Relaxed structures: ZnSiN2

Hydrostatic pressure was applied to ZnSiN2. The atoms and the lattice relaxed at each pressure.

ZnSiN2 (P-6m2), at 1.5 GPa, relaxed in PBE+D3(BJ) (Quantum ESPRESSO):
{"group": "P-6m2", "cell": {"a": 3.135, "c": 5.355}, "sites": [["N", "1d", "1/3", "2/3", 0.5], ["N", "1e", "2/3", "1/3", 0], ["Si", "1a", 0, 0, 0], ["Zn", "1b", 0, 0, 0.5]]}

ZnSiN2 (P-6m2), at 3 GPa, relaxed in PBE+D3(BJ) (Quantum ESPRESSO):
{"group": "P-6m2", "cell": {"a": 3.128, "c": 5.306}, "sites": [["N", "1d", "1/3", "2/3", 0.5], ["N", "1e", "2/3", "1/3", 0], ["Si", "1a", 0, 0, 0], ["Zn", "1b", 0, 0, 0.5]]}

ZnSiN2 (P-6m2), at 6 GPa, relaxed in PBE+D3(BJ) (Quantum ESPRESSO):
{"group": "P-6m2", "cell": {"a": 3.116, "c": 5.222}, "sites": [["N", "1d", "1/3", "2/3", 0.5], ["N", "1e", "2/3", "1/3", 0], ["Si", "1a", 0, 0, 0], ["Zn", "1b", 0, 0, 0.5]]}
